Relaxed structures: BaCd2

Films of BaCd2 with (110) faces were cut to different thicknesses. Each has the bulk's composition, and bare surfaces. The in-plane lattice was held at the bulk's, and all atoms relaxed.

BaCd2 (Imma), relaxed in r2SCAN+rVV10+SOC:
{"group": "Imma", "cell": {"a": 5.245, "b": 8.396, "c": 8.421}, "sites": [["Ba", "4e", 0, 0.25, 0.9452], ["Cd", "8h", 0, 0.0683, 0.3372]]}

The (110) surface of BaCd2 (Imma), 4.4 Å film, relaxed in r2SCAN:
6
Lattice="6.5683 -0.0315 0 -0.9787 6.4951 0 0 0 16.8094" pbc="T T F"
Cd 3.051 4.295 6.847
Ba 5.557 1.54 6.975
Cd 1.287 6.377 8.119
Cd 5.447 4.745 8.69
Ba 2.156 3.086 9.834
Cd 4.663 0.331 9.962

The (110) surface of BaCd2 (Imma), 4.4 Å film, relaxed in PBEsol:
6
Lattice="6.4572 0.0294 0 -0.9024 6.3939 0 0 0 16.8094" pbc="T T F"
Cd 3.028 4.253 6.848
Ba 5.464 1.52 7.01
Cd 1.318 6.336 8.141
Cd 5.405 4.69 8.668
Ba 2.162 3.112 9.799
Cd 4.598 0.379 9.962

The (110) surface of BaCd2 (Imma), 4.4 Å film, relaxed in r2SCAN+rVV10+SOC:
6
Lattice="6.5007 -0.0325 0 -0.9699 6.428 0 0 0 16.8094" pbc="T T F"
Cd 2.994 4.227 6.87
Ba 5.527 1.52 6.951
Cd 1.278 6.32 8.129
Cd 5.385 4.685 8.68
Cd 4.639 0.35 9.94
Ba 2.106 3.058 9.859

The (110) surface of BaCd2 (Imma), 6.6 Å film, relaxed in r2SCAN:
9
Lattice="6.5683 -0.0315 0 -0.9787 6.4951 0 0 0 19.0055" pbc="T T F"
Cd 3.283 4.606 6.711
Ba 5.531 1.504 7.113
Cd 1.269 6.363 7.989
Cd 5.457 4.841 8.812
Ba 2.137 3.065 9.503
Cd 4.395 0.111 10.193
Cd 5.526 2.682 11.016
Ba 0.103 6.198 11.893
Cd 3.496 4.421 12.294

The (110) surface of BaCd2 (Imma), 6.6 Å film, relaxed in PBEsol:
9
Lattice="6.4572 0.0294 0 -0.9024 6.3939 0 0 0 19.0055" pbc="T T F"
Cd 3.266 4.573 6.732
Ba 5.448 1.518 7.191
Cd 1.296 6.306 8.029
Cd 5.409 4.804 8.804
Ba 2.155 3.071 9.503
Cd 4.303 0.147 10.202
Cd 5.48 2.688 10.976
Ba 0.143 6.106 11.815
Cd 3.481 4.387 12.274

The (110) surface of BaCd2 (Imma), 6.6 Å film, relaxed in r2SCAN+rVV10+SOC:
9
Lattice="6.5007 -0.0325 0 -0.9699 6.428 0 0 0 19.0055" pbc="T T F"
Cd 3.239 4.54 6.714
Ba 5.491 1.495 7.095
Cd 1.263 6.292 7.994
Cd 5.397 4.794 8.824
Ba 2.113 3.031 9.503
Cd 4.353 0.107 10.181
Cd 5.463 2.66 11.012
Ba 0.106 6.152 11.91
Cd 3.444 4.363 12.292

The (110) surface of BaCd2 (Imma), 8.8 Å film, relaxed in r2SCAN:
12
Lattice="6.5683 -0.0315 0 -0.9787 6.4951 0 0 0 21.2017" pbc="T T F"
Cd 3.144 4.582 6.703
Ba 5.512 1.472 7.187
Cd 1.226 6.349 8.036
Cd 5.4 4.76 8.705
Ba 2.233 3.08 9.585
Cd 4.365 0.043 10.252
Cd 5.472 2.747 10.95
Ba 0.058 6.237 11.617
Cd 3.459 4.525 12.497
Cd 1.065 2.968 13.166
Ba 4.326 1.318 14.015
Cd 5.715 4.703 14.499

The (110) surface of BaCd2 (Imma), 8.8 Å film, relaxed in PBEsol:
12
Lattice="6.4572 0.0294 0 -0.9024 6.3939 0 0 0 21.2017" pbc="T T F"
Cd 3.152 4.543 6.752
Ba 5.428 1.492 7.273
Cd 1.264 6.288 8.094
Cd 5.356 4.735 8.732
Ba 2.223 3.078 9.601
Cd 4.278 0.091 10.272
Cd 5.419 2.75 10.93
Ba 0.115 6.127 11.6
Cd 3.439 4.5 12.469
Cd 1.074 2.917 13.108
Ba 4.269 1.348 13.929
Cd 5.643 4.692 14.45

The (110) surface of BaCd2 (Imma), 8.8 Å film, relaxed in r2SCAN+rVV10+SOC:
12
Lattice="6.5007 -0.0325 0 -0.9699 6.428 0 0 0 21.2017" pbc="T T F"
Cd 3.097 4.504 6.717
Ba 5.471 1.457 7.172
Cd 1.217 6.277 8.047
Cd 5.337 4.707 8.719
Ba 2.196 3.039 9.592
Cd 4.331 0.043 10.239
Cd 5.404 2.716 10.962
Ba 0.069 6.181 11.61
Cd 3.429 4.48 12.482
Cd 1.048 2.942 13.155
Ba 4.265 1.302 14.029
Cd 5.669 4.683 14.484

The (110) surface of BaCd2 (Imma), 11.0 Å film, relaxed in r2SCAN:
15
Lattice="6.5683 -0.0315 0 -0.9787 6.4951 0 0 0 23.3978" pbc="T T F"
Cd 3.181 4.562 6.673
Ba 5.527 1.473 7.149
Cd 1.271 6.359 8
Cd 5.425 4.807 8.661
Ba 2.267 3.11 9.584
Cd 4.42 0.041 10.22
Cd 5.557 2.761 10.854
Ba 0.093 6.182 11.699
Cd 3.467 4.569 12.544
Cd 0.94 3.051 13.177
Ba 4.287 1.364 13.814
Cd 5.511 4.733 14.737
Cd 1.077 0.878 15.398
Ba 2.197 4.353 16.249
Cd 5.592 2.477 16.725

The (110) surface of BaCd2 (Imma), 11.0 Å film, relaxed in PBEsol:
15
Lattice="6.4572 0.0294 0 -0.9024 6.3939 0 0 0 23.3978" pbc="T T F"
Cd 3.181 4.533 6.744
Ba 5.438 1.495 7.252
Cd 1.303 6.308 8.078
Cd 5.387 4.777 8.707
Ba 2.243 3.108 9.618
Cd 4.332 0.08 10.257
Cd 5.483 2.765 10.863
Ba 0.149 6.096 11.699
Cd 3.444 4.529 12.535
Cd 0.953 3.002 13.141
Ba 4.25 1.372 13.78
Cd 5.448 4.724 14.691
Cd 1.095 0.874 15.32
Ba 2.193 4.301 16.146
Cd 5.525 2.506 16.654

The (110) surface of BaCd2 (Imma), 11.0 Å film, relaxed in r2SCAN+rVV10+SOC:
15
Lattice="6.5007 -0.0325 0 -0.9699 6.428 0 0 0 23.3978" pbc="T T F"
Cd 3.14 4.495 6.697
Ba 5.49 1.463 7.147
Cd 1.266 6.29 8.024
Cd 5.365 4.757 8.685
Ba 2.227 3.072 9.593
Cd 4.381 0.043 10.222
Cd 5.485 2.74 10.871
Ba 0.105 6.134 11.699
Cd 3.441 4.508 12.527
Cd 0.931 3.027 13.176
Ba 4.24 1.331 13.804
Cd 5.454 4.68 14.713
Cd 1.062 0.877 15.374
Ba 2.177 4.328 16.251
Cd 5.516 2.44 16.701
